Relaxed structures: Sb2Se3

A uniaxial stress strained Sb2Se3 along [001]. Positive strain is tensile. The atoms and the rest of the lattice relaxed, so that the only stress is the imposed one.

Sb2Se3 (Pnma), relaxed in LDA (VASP):
{"group": "Pnma", "cell": {"a": 11.554, "b": 3.965, "c": 11.187}, "sites": [["Sb", "4c", 0.0181, 0.25, 0.1711], ["Sb", "4c", 0.153, 0.75, 0.4614], ["Se", "4c", 0.0555, 0.25, 0.6335], ["Se", "4c", 0.1296, 0.75, 0.0535], ["Se", "4c", 0.217, 0.25, 0.3014]]}

Sb2Se3 (Pnma), -2% uniaxial strain along [001], relaxed in HSE06+D3 (VASP):
{"group": "Pnma", "cell": {"a": 12.184, "b": 3.976, "c": 11.322}, "sites": [["Sb", "4c", 0.0325, 0.25, 0.1704], ["Sb", "4c", 0.1437, 0.75, 0.4634], ["Se", "4c", 0.0493, 0.25, 0.6313], ["Se", "4c", 0.1284, 0.75, 0.0516], ["Se", "4c", 0.2091, 0.25, 0.3076]]}

Sb2Se3 (Pnma), -2% uniaxial strain along [001], relaxed in rVV10 (our DFT code):
{"group": "Pnma", "cell": {"a": 12.252, "b": 4.102, "c": 11.419}, "sites": [["Sb", "4c", 0.0255, 0.25, 0.1681], ["Sb", "4c", 0.1461, 0.75, 0.4585], ["Se", "4c", 0.0534, 0.25, 0.6351], ["Se", "4c", 0.1288, 0.75, 0.0506], ["Se", "4c", 0.2137, 0.25, 0.3025]]}

Sb2Se3 (Pnma), -2% uniaxial strain along [001], relaxed in r2SCAN+D3(BJ) (our DFT code):
{"group": "Pnma", "cell": {"a": 12.123, "b": 4.004, "c": 11.333}, "sites": [["Sb", "4c", 0.0288, 0.25, 0.1695], ["Sb", "4c", 0.1447, 0.75, 0.4614], ["Se", "4c", 0.0512, 0.25, 0.6316], ["Se", "4c", 0.1276, 0.75, 0.0523], ["Se", "4c", 0.2102, 0.25, 0.3049]]}

Sb2Se3 (Pnma), -1% uniaxial strain along [001], relaxed in HSE06+D3 (VASP):
{"group": "Pnma", "cell": {"a": 12.117, "b": 3.969, "c": 11.438}, "sites": [["Sb", "4c", 0.0329, 0.25, 0.1712], ["Sb", "4c", 0.1437, 0.75, 0.4633], ["Se", "4c", 0.0504, 0.25, 0.6301], ["Se", "4c", 0.1284, 0.75, 0.0527], ["Se", "4c", 0.2093, 0.25, 0.308]]}

Sb2Se3 (Pnma), -1% uniaxial strain along [001], relaxed in rVV10 (our DFT code):
{"group": "Pnma", "cell": {"a": 12.184, "b": 4.094, "c": 11.535}, "sites": [["Sb", "4c", 0.0258, 0.25, 0.1686], ["Sb", "4c", 0.1461, 0.75, 0.4584], ["Se", "4c", 0.0543, 0.25, 0.6341], ["Se", "4c", 0.1287, 0.75, 0.0514], ["Se", "4c", 0.2138, 0.25, 0.303]]}

Sb2Se3 (Pnma), -1% uniaxial strain along [001], relaxed in r2SCAN+D3(BJ) (our DFT code):
{"group": "Pnma", "cell": {"a": 12.069, "b": 3.995, "c": 11.449}, "sites": [["Sb", "4c", 0.0295, 0.25, 0.1701], ["Sb", "4c", 0.1446, 0.75, 0.4613], ["Se", "4c", 0.0521, 0.25, 0.6305], ["Se", "4c", 0.1277, 0.75, 0.0532], ["Se", "4c", 0.2103, 0.25, 0.3054]]}

Sb2Se3 (Pnma), +1% uniaxial strain along [001], relaxed in HSE06+D3 (VASP):
{"group": "Pnma", "cell": {"a": 11.999, "b": 3.956, "c": 11.669}, "sites": [["Sb", "4c", 0.0341, 0.25, 0.173], ["Sb", "4c", 0.1438, 0.75, 0.4633], ["Se", "4c", 0.0522, 0.25, 0.6275], ["Se", "4c", 0.1285, 0.75, 0.0553], ["Se", "4c", 0.2097, 0.25, 0.3093]]}

Sb2Se3 (Pnma), +1% uniaxial strain along [001], relaxed in rVV10 (our DFT code):
{"group": "Pnma", "cell": {"a": 12.066, "b": 4.077, "c": 11.768}, "sites": [["Sb", "4c", 0.027, 0.25, 0.1699], ["Sb", "4c", 0.146, 0.75, 0.4584], ["Se", "4c", 0.056, 0.25, 0.6319], ["Se", "4c", 0.1285, 0.75, 0.0531], ["Se", "4c", 0.2142, 0.25, 0.3042]]}

Sb2Se3 (Pnma), +1% uniaxial strain along [001], relaxed in r2SCAN+D3(BJ) (our DFT code):
{"group": "Pnma", "cell": {"a": 11.975, "b": 3.979, "c": 11.68}, "sites": [["Sb", "4c", 0.0313, 0.25, 0.1716], ["Sb", "4c", 0.1444, 0.75, 0.4615], ["Se", "4c", 0.0537, 0.25, 0.6279], ["Se", "4c", 0.1278, 0.75, 0.0551], ["Se", "4c", 0.2105, 0.25, 0.3067]]}

Sb2Se3 (Pnma), +2% uniaxial strain along [001], relaxed in HSE06+D3 (VASP):
{"group": "Pnma", "cell": {"a": 11.95, "b": 3.949, "c": 11.784}, "sites": [["Sb", "4c", 0.035, 0.25, 0.1741], ["Sb", "4c", 0.1438, 0.75, 0.4635], ["Se", "4c", 0.053, 0.25, 0.6261], ["Se", "4c", 0.1285, 0.75, 0.0567], ["Se", "4c", 0.21, 0.25, 0.3101]]}

Sb2Se3 (Pnma), +2% uniaxial strain along [001], relaxed in rVV10 (our DFT code):
{"group": "Pnma", "cell": {"a": 12.013, "b": 4.07, "c": 11.885}, "sites": [["Sb", "4c", 0.0281, 0.25, 0.1708], ["Sb", "4c", 0.146, 0.75, 0.4587], ["Se", "4c", 0.0567, 0.25, 0.6306], ["Se", "4c", 0.1284, 0.75, 0.0541], ["Se", "4c", 0.2144, 0.25, 0.305]]}

Sb2Se3 (Pnma), +2% uniaxial strain along [001], relaxed in r2SCAN+D3(BJ) (our DFT code):
{"group": "Pnma", "cell": {"a": 11.935, "b": 3.972, "c": 11.796}, "sites": [["Sb", "4c", 0.0324, 0.25, 0.1726], ["Sb", "4c", 0.1444, 0.75, 0.4618], ["Se", "4c", 0.0545, 0.25, 0.6266], ["Se", "4c", 0.1279, 0.75, 0.0563], ["Se", "4c", 0.2107, 0.25, 0.3075]]}

Sb2Se3 (Pnma), +2% uniaxial strain along [001], relaxed in LDA (VASP):
{"group": "Pnma", "cell": {"a": 11.476, "b": 3.944, "c": 11.41}, "sites": [["Sb", "4c", 0.0198, 0.25, 0.172], ["Sb", "4c", 0.1525, 0.75, 0.4613], ["Se", "4c", 0.0567, 0.25, 0.632], ["Se", "4c", 0.1294, 0.75, 0.0541], ["Se", "4c", 0.2171, 0.25, 0.3029]]}

Sb2Se3 (Pnma), +2% uniaxial strain along [001], other dimensions held, relaxed in HSE06+D3 (VASP):
{"group": "Pnma", "cell": {"a": 12.059, "b": 3.961, "c": 11.784}, "sites": [["Sb", "4c", 0.036, 0.25, 0.1738], ["Sb", "4c", 0.1426, 0.75, 0.4637], ["Se", "4c", 0.0523, 0.25, 0.6262], ["Se", "4c", 0.1284, 0.75, 0.0567], ["Se", "4c", 0.2086, 0.25, 0.3107]]}

Sb2Se3 (Pnma), +2% uniaxial strain along [001], other dimensions held, relaxed in rVV10 (our DFT code):
{"group": "Pnma", "cell": {"a": 12.122, "b": 4.085, "c": 11.885}, "sites": [["Sb", "4c", 0.0297, 0.25, 0.1707], ["Sb", "4c", 0.1448, 0.75, 0.4591], ["Se", "4c", 0.0559, 0.25, 0.6306], ["Se", "4c", 0.1283, 0.75, 0.0537], ["Se", "4c", 0.2134, 0.25, 0.3058]]}

Sb2Se3 (Pnma), +2% uniaxial strain along [001], other dimensions held, relaxed in r2SCAN+D3(BJ) (our DFT code):
{"group": "Pnma", "cell": {"a": 12.02, "b": 3.987, "c": 11.796}, "sites": [["Sb", "4c", 0.0334, 0.25, 0.1725], ["Sb", "4c", 0.1434, 0.75, 0.4621], ["Se", "4c", 0.0538, 0.25, 0.6265], ["Se", "4c", 0.1278, 0.75, 0.0563], ["Se", "4c", 0.2097, 0.25, 0.3082]]}
